Computed properties of ZrInSn (Cmcm)

The starting structure is a calculated one from the Alexandria database (agm005614010).

r2SCAN: meta-GGA DFT (our DFT code), gave the structure
PBEsol: plane-wave DFT (our DFT code), relaxed for itself
MACE-MPA-0: machine-learned potential, relaxed for itself

Computing times, on virtual CPUs of a shared AMD EPYC server
Method | k-points | One run
r2SCAN (our DFT code) | 9×9×9 | 82 s on 1 CPU
r2SCAN (VASP) | 9×9×9 | not given
PBEsol (our DFT code) | 9×9×9 | 52 s on 1 CPU
r2SCAN+SOC (our DFT code) | 9×9×9 | 2.4 min on 2 CPUs
v2-sregTM (VASP) | 9×9×9 | not given
HSE06 (our DFT code) | 9×9×9 | 1.9 min on 12 CPUs
HSEsol (our DFT code) | 9×9×9 | 1.7 min on 12 CPUs
MACE-MPA-0 | n/a | under 1 s on 1 CPU
One run is the wall time to compute the 6-atom cell from scratch, at fixed geometry with those k-points, plus any analysis of its bands, orbitals and charges, which differs between methods.

The density of states is a broadened average over interpolated bands, and can be 20% or more from the value at the Fermi level itself.

Property | r2SCAN | PBEsol | MACE-MPA-0
Formation energy (eV/atom) | −0.424 | −0.444 | −0.338
Volume per atom (Å³) | 22.71 | 22.06 | 22.94
Bulk modulus (GPa) | n/a | 94 | 88
Density of states at E_F (states/eV per atom) | 0.48 | 0.50 | n/a
Shear modulus (GPa) | n/a | 56 | 47
Debye temperature from elasticity (K) | n/a | 308 | 287
Highest phonon at Γ (cm⁻¹) | n/a | 212 | 199

It has no band gap in r2SCAN, and the states at the Fermi level are mainly Zr d. It has none in HSE06 or HSEsol either.

At 0 K, PBEsol finds no imaginary vibration at the zone centre.

The crystal is orthorhombic (Cmcm). Its primitive cell in JSON:
{"lattice_angstrom": [[2.0848, -7.7868, 0.0], [2.0848, 7.7868, 0.0], [0.0, 0.0, 4.197]], "species": ["Zr", "Zr", "In", "In", "Sn", "Sn"], "fractional": [[0.9079, 0.0921, 0.75], [0.0921, 0.9079, 0.25], [0.2464, 0.7536, 0.75], [0.7536, 0.2464, 0.25], [0.5709, 0.4291, 0.75], [0.4291, 0.5709, 0.25]]}